Relaxed structures: AlInGaBAs4

Hydrostatic pressure was applied to AlInGaBAs4. The atoms and the lattice relaxed at each pressure.

AlInGaBAs4 (Pm), relaxed in LDA (our DFT code):
{"group": "Pm", "cell": {"a": 5.598, "b": 3.845, "c": 7.732, "beta": 90.07}, "sites": [["Al", "1b", 0.4994, 0.5, 0.2306], ["As", "1a", 0.764, 0, 0.2214], ["As", "1a", 0.7971, 0, 0.7759], ["As", "1b", 0.1858, 0.5, 0.0142], ["As", "1b", 0.262, 0.5, 0.4881], ["B", "1a", 0.9896, 0, 0.0056], ["Ga", "1a", 0.0049, 0, 0.4937], ["In", "1b", 0.4972, 0.5, 0.7707]]}

AlInGaBAs4 (Pm), relaxed in vdW-DF2 (VASP):
{"group": "Pm", "cell": {"a": 5.837, "b": 4.054, "c": 8.149, "beta": 90.02}, "sites": [["Al", "1b", 0.5014, 0.5, 0.2299], ["As", "1a", 0.2019, 0, 0.7788], ["As", "1a", 0.2424, 0, 0.2204], ["As", "1b", 0.7332, 0.5, 0.4856], ["As", "1b", 0.8116, 0.5, 0.0153], ["B", "1a", 0.0163, 0, 0.0077], ["Ga", "1a", 0.9912, 0, 0.4928], ["In", "1b", 0.5019, 0.5, 0.7696]]}

AlInGaBAs4 (Pm), relaxed in r2SCAN+D3(BJ)-ATM (our DFT code):
{"group": "Pm", "cell": {"a": 5.639, "b": 3.881, "c": 7.806, "beta": 90.06}, "sites": [["Al", "1b", 0.4991, 0.5, 0.2318], ["As", "1a", 0.762, 0, 0.2224], ["As", "1a", 0.7973, 0, 0.7753], ["As", "1b", 0.189, 0.5, 0.0143], ["As", "1b", 0.2611, 0.5, 0.4874], ["B", "1a", 0.9889, 0, 0.0062], ["Ga", "1a", 0.005, 0, 0.4934], ["In", "1b", 0.4976, 0.5, 0.7692]]}

AlInGaBAs4 (Pm), relaxed in vdW-DF-C09 (SIESTA):
{"group": "Pm", "cell": {"a": 5.693, "b": 3.919, "c": 7.889, "beta": 90.06}, "sites": [["Al", "1b", 0.4993, 0.5, 0.2306], ["As", "1a", 0.7622, 0, 0.2216], ["As", "1a", 0.7964, 0, 0.7759], ["As", "1b", 0.1873, 0.5, 0.0143], ["As", "1b", 0.2633, 0.5, 0.4879], ["B", "1a", 0.9897, 0, 0.0059], ["Ga", "1a", 0.0046, 0, 0.4933], ["In", "1b", 0.4972, 0.5, 0.7706]]}

AlInGaBAs4 (Pm), at 1.5 GPa, relaxed in HSE06 (our DFT code):
{"group": "Pm", "cell": {"a": 5.632, "b": 3.862, "c": 7.783, "beta": 90.06}, "sites": [["Al", "1b", 0.4988, 0.5, 0.231], ["As", "1a", 0.7628, 0, 0.2213], ["As", "1a", 0.7974, 0, 0.7763], ["As", "1b", 0.1872, 0.5, 0.0141], ["As", "1b", 0.2624, 0.5, 0.4877], ["B", "1a", 0.9897, 0, 0.0062], ["Ga", "1a", 0.0042, 0, 0.4934], ["In", "1b", 0.4974, 0.5, 0.7701]]}

AlInGaBAs4 (Pm), at 1.5 GPa, relaxed in PBEsol (GPAW):
{"group": "Pm", "cell": {"a": 5.623, "b": 3.858, "c": 7.772, "beta": 90.09}, "sites": [["Al", "1b", 0.4992, 0.5, 0.23], ["As", "1a", 0.7635, 0, 0.2202], ["As", "1a", 0.7965, 0, 0.7764], ["As", "1b", 0.1849, 0.5, 0.0143], ["As", "1b", 0.265, 0.5, 0.4885], ["B", "1a", 0.99, 0, 0.0055], ["Ga", "1a", 0.004, 0, 0.4932], ["In", "1b", 0.4969, 0.5, 0.7719]]}

AlInGaBAs4 (Pm), at 1.5 GPa, relaxed in r2SCAN (our DFT code):
{"group": "Pm", "cell": {"a": 5.627, "b": 3.869, "c": 7.786, "beta": 90.07}, "sites": [["Al", "1b", 0.4991, 0.5, 0.2317], ["As", "1a", 0.7621, 0, 0.2223], ["As", "1a", 0.7976, 0, 0.7753], ["As", "1b", 0.1886, 0.5, 0.0144], ["As", "1b", 0.2612, 0.5, 0.4874], ["B", "1a", 0.9893, 0, 0.0061], ["Ga", "1a", 0.0047, 0, 0.4934], ["In", "1b", 0.4975, 0.5, 0.7694]]}

AlInGaBAs4 (Pm), at 1.5 GPa, relaxed in r2SCAN+D3(BJ)-ATM (our DFT code):
{"group": "Pm", "cell": {"a": 5.611, "b": 3.853, "c": 7.758, "beta": 90.08}, "sites": [["Al", "1b", 0.4992, 0.5, 0.2318], ["As", "1a", 0.7622, 0, 0.2223], ["As", "1a", 0.7978, 0, 0.7751], ["As", "1b", 0.1886, 0.5, 0.0146], ["As", "1b", 0.2611, 0.5, 0.4873], ["B", "1a", 0.9897, 0, 0.0062], ["Ga", "1a", 0.0041, 0, 0.4933], ["In", "1b", 0.4972, 0.5, 0.7695]]}

AlInGaBAs4 (Pm), at 1.5 GPa, relaxed in vdW-DF-C09 (SIESTA):
{"group": "Pm", "cell": {"a": 5.662, "b": 3.889, "c": 7.836, "beta": 90.08}, "sites": [["Al", "1b", 0.4994, 0.5, 0.2308], ["As", "1a", 0.7624, 0, 0.2215], ["As", "1a", 0.7969, 0, 0.7755], ["As", "1b", 0.1872, 0.5, 0.0146], ["As", "1b", 0.2631, 0.5, 0.4879], ["B", "1a", 0.9905, 0, 0.0058], ["Ga", "1a", 0.0036, 0, 0.4932], ["In", "1b", 0.4968, 0.5, 0.7708]]}

AlInGaBAs4 (Pm), at 3 GPa, relaxed in HSE06 (our DFT code):
{"group": "Pm", "cell": {"a": 5.605, "b": 3.836, "c": 7.738, "beta": 90.08}, "sites": [["Al", "1b", 0.4989, 0.5, 0.231], ["As", "1a", 0.763, 0, 0.2212], ["As", "1a", 0.7978, 0, 0.7761], ["As", "1b", 0.1869, 0.5, 0.0145], ["As", "1b", 0.2625, 0.5, 0.4877], ["B", "1a", 0.9905, 0, 0.0061], ["Ga", "1a", 0.0034, 0, 0.4932], ["In", "1b", 0.497, 0.5, 0.7703]]}

AlInGaBAs4 (Pm), at 3 GPa, relaxed in PBEsol (GPAW):
{"group": "Pm", "cell": {"a": 5.597, "b": 3.831, "c": 7.726, "beta": 90.11}, "sites": [["Al", "1b", 0.4993, 0.5, 0.23], ["As", "1a", 0.7636, 0, 0.22], ["As", "1a", 0.797, 0, 0.7761], ["As", "1b", 0.1845, 0.5, 0.0147], ["As", "1b", 0.2651, 0.5, 0.4885], ["B", "1a", 0.9908, 0, 0.0054], ["Ga", "1a", 0.0032, 0, 0.4929], ["In", "1b", 0.4965, 0.5, 0.7724]]}

AlInGaBAs4 (Pm), at 3 GPa, relaxed in r2SCAN (our DFT code):
{"group": "Pm", "cell": {"a": 5.6, "b": 3.843, "c": 7.74, "beta": 90.09}, "sites": [["Al", "1b", 0.4992, 0.5, 0.2318], ["As", "1a", 0.7623, 0, 0.2222], ["As", "1a", 0.798, 0, 0.775], ["As", "1b", 0.1883, 0.5, 0.0147], ["As", "1b", 0.2612, 0.5, 0.4873], ["B", "1a", 0.9901, 0, 0.0061], ["Ga", "1a", 0.0039, 0, 0.4932], ["In", "1b", 0.4971, 0.5, 0.7696]]}

AlInGaBAs4 (Pm), at 3 GPa, relaxed in r2SCAN+D3(BJ)-ATM (our DFT code):
{"group": "Pm", "cell": {"a": 5.585, "b": 3.827, "c": 7.714, "beta": 90.1}, "sites": [["Al", "1b", 0.4993, 0.5, 0.2318], ["As", "1a", 0.7624, 0, 0.2222], ["As", "1a", 0.7983, 0, 0.7749], ["As", "1b", 0.1882, 0.5, 0.0149], ["As", "1b", 0.2611, 0.5, 0.4873], ["B", "1a", 0.9905, 0, 0.0061], ["Ga", "1a", 0.0033, 0, 0.4931], ["In", "1b", 0.4969, 0.5, 0.7698]]}

AlInGaBAs4 (Pm), at 3 GPa, relaxed in vdW-DF-C09 (SIESTA):
{"group": "Pm", "cell": {"a": 5.633, "b": 3.861, "c": 7.786, "beta": 90.1}, "sites": [["Al", "1b", 0.4995, 0.5, 0.2307], ["As", "1a", 0.7626, 0, 0.2213], ["As", "1a", 0.7974, 0, 0.7751], ["As", "1b", 0.1865, 0.5, 0.0151], ["As", "1b", 0.2633, 0.5, 0.4879], ["B", "1a", 0.9911, 0, 0.0057], ["Ga", "1a", 0.0032, 0, 0.4928], ["In", "1b", 0.4965, 0.5, 0.7713]]}

AlInGaBAs4 (Pm), at 6 GPa, relaxed in HSE06 (our DFT code):
{"group": "Pm", "cell": {"a": 5.559, "b": 3.789, "c": 7.657, "beta": 90.11}, "sites": [["Al", "1b", 0.499, 0.5, 0.231], ["As", "1a", 0.7633, 0, 0.2209], ["As", "1a", 0.7987, 0, 0.7756], ["As", "1b", 0.1862, 0.5, 0.0151], ["As", "1b", 0.2626, 0.5, 0.4877], ["B", "1a", 0.9918, 0, 0.0061], ["Ga", "1a", 0.002, 0, 0.4928], ["In", "1b", 0.4964, 0.5, 0.771]]}

AlInGaBAs4 (Pm), at 6 GPa, relaxed in PBEsol (GPAW):
{"group": "Pm", "cell": {"a": 5.55, "b": 3.783, "c": 7.643, "beta": 90.16}, "sites": [["Al", "1b", 0.4993, 0.5, 0.2302], ["As", "1a", 0.7638, 0, 0.2193], ["As", "1a", 0.7978, 0, 0.7753], ["As", "1b", 0.1837, 0.5, 0.0156], ["As", "1b", 0.2656, 0.5, 0.4889], ["B", "1a", 0.9921, 0, 0.005], ["Ga", "1a", 0.0019, 0, 0.4921], ["In", "1b", 0.4959, 0.5, 0.7735]]}

AlInGaBAs4 (Pm), at 6 GPa, relaxed in r2SCAN (our DFT code):
{"group": "Pm", "cell": {"a": 5.554, "b": 3.795, "c": 7.658, "beta": 90.13}, "sites": [["Al", "1b", 0.4994, 0.5, 0.2318], ["As", "1a", 0.7626, 0, 0.2219], ["As", "1a", 0.7989, 0, 0.7745], ["As", "1b", 0.1876, 0.5, 0.0154], ["As", "1b", 0.2613, 0.5, 0.4873], ["B", "1a", 0.9914, 0, 0.006], ["Ga", "1a", 0.0025, 0, 0.4928], ["In", "1b", 0.4964, 0.5, 0.7703]]}

AlInGaBAs4 (Pm), at 6 GPa, relaxed in LDA (our DFT code):
{"group": "Pm", "cell": {"a": 5.502, "b": 3.747, "c": 7.56, "beta": 90.15}, "sites": [["Al", "1b", 0.4997, 0.5, 0.2308], ["As", "1a", 0.7644, 0, 0.2206], ["As", "1a", 0.7989, 0, 0.7744], ["As", "1b", 0.1843, 0.5, 0.0158], ["As", "1b", 0.2624, 0.5, 0.4882], ["B", "1a", 0.9923, 0, 0.0052], ["Ga", "1a", 0.0021, 0, 0.4925], ["In", "1b", 0.4959, 0.5, 0.7724]]}

AlInGaBAs4 (Pm), at 6 GPa, relaxed in vdW-DF2 (VASP):
{"group": "Pm", "cell": {"a": 5.686, "b": 3.914, "c": 7.897, "beta": 90.05}, "sites": [["Al", "1b", 0.4994, 0.5, 0.2305], ["As", "1a", 0.7587, 0, 0.2207], ["As", "1a", 0.7996, 0, 0.777], ["As", "1b", 0.1875, 0.5, 0.0165], ["As", "1b", 0.2654, 0.5, 0.4854], ["B", "1a", 0.9885, 0, 0.0076], ["Ga", "1a", 0.0043, 0, 0.4924], ["In", "1b", 0.4965, 0.5, 0.77]]}

AlInGaBAs4 (Pm), at 6 GPa, relaxed in r2SCAN+D3(BJ)-ATM (our DFT code):
{"group": "Pm", "cell": {"a": 5.54, "b": 3.781, "c": 7.634, "beta": 90.14}, "sites": [["Al", "1b", 0.4994, 0.5, 0.2318], ["As", "1a", 0.7627, 0, 0.2218], ["As", "1a", 0.7991, 0, 0.7744], ["As", "1b", 0.1875, 0.5, 0.0155], ["As", "1b", 0.2613, 0.5, 0.4873], ["B", "1a", 0.9918, 0, 0.006], ["Ga", "1a", 0.002, 0, 0.4927], ["In", "1b", 0.4962, 0.5, 0.7704]]}

AlInGaBAs4 (Pm), at 6 GPa, relaxed in vdW-DF-C09 (SIESTA):
{"group": "Pm", "cell": {"a": 5.585, "b": 3.81, "c": 7.698, "beta": 90.16}, "sites": [["Al", "1b", 0.4995, 0.5, 0.231], ["As", "1a", 0.7628, 0, 0.2207], ["As", "1a", 0.7984, 0, 0.7744], ["As", "1b", 0.1858, 0.5, 0.0159], ["As", "1b", 0.2635, 0.5, 0.4882], ["B", "1a", 0.9925, 0, 0.0054], ["Ga", "1a", 0.0016, 0, 0.4921], ["In", "1b", 0.4959, 0.5, 0.7723]]}
